Mn3Al3SiGe2 (Aem2)

This crystal was built from MnAlSi (I4mm) by replacing 66.7% of the Si by Ge in an ordered pattern, then rearranging the Ge and Si atoms into a pattern of space group Aem2.

How was it computed?
We optimised the atoms and lattice with plane-wave HSE06 in VASP, keeping the symmetry. For comparison we relaxed it with r2SCAN (VASP) and the machine-learned potential MACE-MPA-0.

Computing times, on virtual CPUs of a shared Intel Xeon server
Method | k-points | One run
HSE06 (VASP) | 3×3×1 | not given
r2SCAN (VASP) | 5×5×2 | not given
MS2 (VASP) | 5×5×2 | not given
MGGAC (VASP) | 5×5×2 | not given
PBEsol0 (VASP) | 3×3×1 | not given
MACE-MPA-0 | n/a | under 1 s on 1 CPU
PBEsol+DMFT (w2dynamics) | 10×10×4 | 15 min on 16 CPUs
One run is the wall time to compute the 18-atom cell from scratch, at fixed geometry with those k-points, plus any analysis of its bands, orbitals and charges, which differs between methods. Semilocal runs correct the energies, forces and stresses of HSE06 (VASP) for a coarse k-mesh, and a single run's time leaves them out. DMFT's k-points and times are for primitive cells, which can have fewer atoms, and one run covers its bands and all the iterations of its loop.

The properties listed below are for a state with no moment on Mn. The formation energy's elemental references include antiferromagnetic fcc Mn. The HSE06 k-mesh is coarse, which can put its gap about 0.1 eV off.

Where are the atoms?
{"space_group": "Aem2 (No. 39)", "abc_angstrom": [12.925, 4.307, 7.964], "angles": [90, 90, 90], "sites": [["Al", "4c", 0.0844, 0.25, 0.081], ["Al", "4c", 0.4201, 0.25, 0.0766], ["Al", "4c", 0.7451, 0.25, 0.0793], ["Ge", "4c", 0.7479, 0.25, 0.3949], ["Ge", "4c", 0.0844, 0.25, 0.3956], ["Si", "4c", 0.418, 0.25, 0.3866], ["Mn", "4c", 0.0844, 0.25, 0.7431], ["Mn", "4c", 0.5809, 0.25, 0.2471], ["Mn", "4c", 0.2537, 0.25, 0.2447]]}

What is known of its stability?
At 0 K, MACE-MPA-0 finds no imaginary vibration in a supercell of 72 atoms. In HSE06 it is unstable against its elements.

What does the calculation predict?
Property | HSE06 | r2SCAN | MACE-MPA-0
Band gap (eV) | 1.92 | 0.74 | n/a
Formation energy (eV/atom) | 0.250 | −0.134 | −0.228
Volume per atom (Å³) | 12.32 | 12.46 | 12.61
Bulk modulus (GPa) | n/a | n/a | 123

In HSE06 the gap is indirect. The hybrid PBEsol0 in the program VASP disagrees on the band gap, giving 2.72 eV. Dynamical mean-field theory (PBEsol+DMFT in w2dynamics; U = 6 eV and J = 0.76 eV on Mn d) describes the paramagnet at 600 K. Such results depend on U and J, and a gap is typically 0.6 eV off. The paramagnet is an insulator, whose states are 87% Mn d just below the gap and 86% just above. It has a gap of about 0.3 eV and no large unscreened d moment.